CsK2VF7 (P4/mbm)

The starting structure is that of Cs3CrF7 (P4/mbm), with Cr replaced by V, and the Cs on one of its sites replaced by K.

Method
VASP relaxed the atoms and the lattice in PBE+U, with PBE PAW potentials (F, K_sv, V_pv, Cs_sv), a 520 eV cutoff, Gaussian smearing of 0.05 eV, U = 3.25 eV on V d and 3×3×4 k-points along the computed cell's own vectors. r2SCAN was run once at that geometry, with no U, from the same starting spins. The spins are collinear and spin–orbit coupling is left out, so no moment has an orbital part. An atom's moment is the part within a sphere round it, so the atoms' moments needn't add up to the cell's. In a test, such moments on V to Ni lay typically 0.2 to 0.4 μB from measured ordered moments. In a test, a search of spin orders like the one below ended with antiparallel spins for three in four known antiferromagnets, and with parallel ones for seven in eight ferromagnets.

Computing times, on virtual CPUs of a shared server
Method | k-points | Work | Runs | Total CPU time
PBE+U (VASP) | 3×3×4 | 1 cell of 22 atoms, relaxed | 4 | 89 min
r2SCAN (VASP) | 3×3×4 | 1 cell of 22 atoms, fixed geometry | 1 | 72 min
A total includes any relaxation, mostly from another method's geometry, and further runs for band edges, spin states, other properties or references, whose cells and meshes can differ.

The PBE+U formation energy is against the pure elements, each relaxed by the same method but with no U on V. It includes the fitted corrections of Wang et al. (2021) that the Materials Project uses: −0.462 eV for each F and −1.700 eV for each V. In a test on known compounds, such values lay typically 0.05 eV per atom from measured enthalpies, and over 0.18 in one case of ten. It doesn't show whether the crystal is stable against other compounds.

Structure
The crystal is tetragonal (P4/mbm). Its 22-atom cell in JSON:
{"lattice_angstrom": [[8.2877, 0.0, 0.0], [0.0, 8.2877, 0.0], [0.0, 0.0, 5.8312]], "species": ["F", "F", "F", "F", "F", "F", "F", "F", "F", "F", "F", "F", "F", "F", "K", "K", "K", "K", "V", "V", "Cs", "Cs"], "fractional": [[0.3387, 0.1613, 0.0], [0.1613, 0.6613, 0.0], [0.8873, 0.6127, 0.2288], [0.3873, 0.8873, 0.2288], [0.8387, 0.3387, 0.0], [0.6613, 0.8387, 0.0], [0.6127, 0.1127, 0.7712], [0.6127, 0.1127, 0.2288], [0.0, 0.0, 0.5], [0.1127, 0.3873, 0.7712], [0.3873, 0.8873, 0.7712], [0.1127, 0.3873, 0.2288], [0.5, 0.5, 0.5], [0.8873, 0.6127, 0.7712], [0.1968, 0.6968, 0.5], [0.6968, 0.8032, 0.5], [0.3032, 0.1968, 0.5], [0.8032, 0.3032, 0.5], [0.5, 0.0, 0.0], [0.0, 0.5, 0.0], [0.5, 0.5, 0.0], [0.0, 0.0, 0.0]]}

Spin moments in μB, in the same order of atoms:
PBE+U: 0.01 0.01 −0.01 −0.01 0.01 0.01 −0.01 −0.01 0.00 −0.01 −0.01 −0.01 0.00 −0.01 0.00 0.00 0.00 0.00 0.98 0.98 0.00 0.00
r2SCAN: 0.01 0.01 −0.01 −0.01 0.01 0.01 −0.01 −0.01 0.00 −0.01 −0.01 −0.01 0.00 −0.01 0.00 0.00 0.00 0.00 0.96 0.96 0.00 0.00

Results
Property | Method and value
Net spin moment of the 22-atom cell | PBE+U gives 2.00 μB, r2SCAN gives 2.00 μB
Formation energy | PBE+U gives −3.131 eV/atom
Volume | PBE+U gives 18.21 Å³ per atom

In PBE+U the state given has parallel spins, and a gap at the computed k-points. Its spins started with sizes of 3 μB on V. The crystal was first relaxed from a start with parallel spins, and one other pattern of signs was then tried at that geometry. The first state is the one given. The other had antiparallel spins that cancel, and lay within 1 meV per atom of V of it, above or below. So small a difference leaves the true order open. The relaxation kept the symmetry of the atoms and their starting spins. Any distortions of under 0.02 Å were then averaged out.